Relaxed structures: Mn4Fe2AlGa

In Mn4Fe2AlGa, every Al atom was replaced by Ge, In or Sn. Each began in the structure of Mn4Fe2AlGa, and the atoms and the lattice relaxed within its symmetry.

Mn4Fe2AlGa (Pmmm), spin-polarized, relaxed in PBEsol:
{"group": "Pmmm", "cell": {"a": 3.107, "b": 3.86, "c": 7.719}, "sites": [["Al", "1g", 0, 0.5, 0.5], ["Fe", "2q", 0, 0, 0.2509], ["Ga", "1e", 0, 0.5, 0], ["Mn", "1b", 0.5, 0, 0], ["Mn", "1d", 0.5, 0, 0.5], ["Mn", "2t", 0.5, 0.5, 0.2492]]}

Mn4Fe2InGa (Pmmm), held on the lattice of Mn4Fe2AlGa, spin-polarized, relaxed in PBEsol:
{"group": "Pmmm", "cell": {"a": 3.107, "b": 3.86, "c": 7.719}, "sites": [["Fe", "2q", 0, 0, 0.2435], ["Ga", "1e", 0, 0.5, 0], ["In", "1g", 0, 0.5, 0.5], ["Mn", "1b", 0.5, 0, 0], ["Mn", "1d", 0.5, 0, 0.5], ["Mn", "2t", 0.5, 0.5, 0.2365]]}
